Relaxed structures: PbSnH8

In PbSnH8, every Sn atom was replaced by Ge or Zr. Each began in the structure of PbSnH8, and the atoms and the lattice relaxed within its symmetry.

PbGeH8 (Amm2), held on the lattice of PbSnH8, relaxed in rev-vdW-DF2 (Quantum ESPRESSO):
{"group": "Amm2", "cell": {"a": 4.792, "b": 3.934, "c": 12.714}, "sites": [["Ge", "2a", 0, 0, 0.2614], ["H", "2a", 0, 0, 0.4984], ["H", "2a", 0, 0, 0.5577], ["H", "2b", 0.5, 0, 0.4394], ["H", "2b", 0.5, 0, 0.4986], ["H", "4c", 0.2364, 0, 0.9721], ["H", "4c", 0.2604, 0, 0.0305], ["Pb", "2b", 0.5, 0, 0.7393]]}
